Computed properties of Y2RuZnB (P4/mmm)

Y2RuZnB was modelled from Y2RuZnC (P4/mmm) by replacing C by B.

We optimised the atoms and lattice with plane-wave r2SCAN in our DFT code, keeping the symmetry. We then ran the hybrid HSE06 (our DFT code) on the result. For comparison we relaxed it with PBEsol (our DFT code) and the machine-learned potential MACE-MPA-0.

Computing times, on virtual CPUs of a shared AMD EPYC server
Method | k-points | One run
r2SCAN (our DFT code) | 8×8×10 | 46 s on 1 CPU
r2SCAN (VASP) | 8×8×10 | not given
PBEsol (our DFT code) | 8×8×10 | 31 s on 1 CPU
r2SCAN+SOC (our DFT code) | 8×8×10 | 74 s on 1 CPU
r2SCAN-L (VASP) | 8×8×10 | not given
HSE06 (our DFT code) | 8×8×10 | 67 s on 6 CPUs
HISS (our DFT code) | 8×8×10 | 80 s on 6 CPUs
MACE-MPA-0 | n/a | under 1 s on 1 CPU
PBEsol+DMFT (w2dynamics) | 10×8×8 | not given
One run is the wall time to compute the 5-atom cell from scratch, at fixed geometry with those k-points, plus any analysis of its bands, orbitals and charges, which differs between methods. DMFT's k-points and times are for primitive cells, which can have fewer atoms, and one run covers its bands and all the iterations of its loop.

A machine-learned potential finds that this structure, once disturbed, distorts and gains at least 49 meV per atom. HSE06 tends to make a metal's bands too wide and its moments too large, so a GGA is often nearer to measurement. The density of states is a broadened average over interpolated bands, and can be 20% or more from the value at the Fermi level itself.

The crystal is tetragonal (P4/mmm). Its primitive cell in POSCAR format:
Y2RuZnB
1.0
0 0 5.0766
-5.0766 0 0
0 -3.9044 0
B Zn Y Ru
1 1 2 1
Direct
0 0 0.5
0.5 0.5 0
0 0.5 0.5
0.5 0 0.5
0 0 0

At 0 K, PBEsol finds no imaginary vibration at the zone centre, though MACE-MPA-0 finds it unstable, with imaginary vibration at the zone centre (down to 64i cm⁻¹).

Property | r2SCAN | HSE06 | PBEsol | MACE-MPA-0
Formation energy (eV/atom) | −0.341 | n/a | −0.251 | −0.273
Volume per atom (Å³) | 20.12 | n/a | 19.54 | 20.45
Bulk modulus (GPa) | n/a | n/a | n/a | 78
Density of states within 0.4 eV of E_F (states/eV per atom) | 0.52 | 0.46 | 0.56 | n/a

It has no band gap in r2SCAN. It has none in HSE06 or HISS either. Dynamical mean-field theory (PBEsol+DMFT in w2dynamics; U = 4.7 eV and J = 0.62 eV on Ru d) describes the paramagnet at 600 K. Such results depend on U and J. The paramagnet is a Fermi liquid. It has a mass enhancement of 1.0 and no large unscreened d moment.